Crystal record: K3Rb3Bi2 (P-6m2)

K3Rb3Bi2 was built from K3Na3Bi2 (P-6m2; itself made from Na3Bi by substitution) by replacing Na by Ag, then replacing Ag by Rb.

Method
We optimised the atoms and lattice with plane-wave r2SCAN in our DFT code, keeping the symmetry. We then ran PBE+D3(BJ) (VASP) on the result. For comparison we relaxed it with PBEsol (our DFT code) and the machine-learned potential MACE-MPA-0.

Computing times, on virtual CPUs of a shared Intel Xeon (Granite Rapids) server
Method | k-points | One run
r2SCAN (our DFT code) | 8×8×4 | 4.9 min on 1 CPU
r2SCAN (VASP) | 8×8×4 | not given
PBEsol (our DFT code) | 8×8×4 | 2.1 min on 1 CPU
PBE+D3(BJ) (VASP) | 8×8×4 | not given
r2SCAN+D3(BJ) (VASP) | 8×8×4 | not given
MACE-MPA-0 | n/a | under 1 s on 1 CPU
One run is the wall time to compute the 8-atom cell from scratch, at fixed geometry with those k-points, plus any analysis of its bands, orbitals and charges, which differs between methods.

The density of states is a broadened average over interpolated bands, and can be 20% or more from the value at the Fermi level itself. Spin-orbit coupling is left out of the properties listed below, though the crystal holds Bi.

Structure
The crystal is hexagonal (P-6m2). Its primitive cell in extended XYZ format, in Å:
8
Lattice="6.3344 0 0 -3.1672 5.4857 0 0 0 11.2088" pbc="T T T"
Rb 0 3.657 7.472
Rb 0 0 0
Rb 0 3.657 3.737
K 3.167 1.829 1.89
K 0 0 5.604
K 3.167 1.829 9.318
Bi 3.167 1.829 5.604
Bi 0 3.657 0

Properties
Property | r2SCAN | PBEsol | MACE-MPA-0 | PBE+D3(BJ)
Band gap (eV) | 0.26 | 0.00 | n/a | 0.00
Formation energy (eV/atom) | −0.488 | −0.362 | −0.344 | n/a
Volume per atom (Å³) | 48.69 | 47.23 | 49.76 | n/a
Bulk modulus (GPa) | n/a | n/a | 10 | n/a
Density of states at E_F (states/eV per atom) | n/a | 0.06 | n/a | 0.06

Stability
At 0 K, MACE-MPA-0 finds a vibration that is very soft or unstable.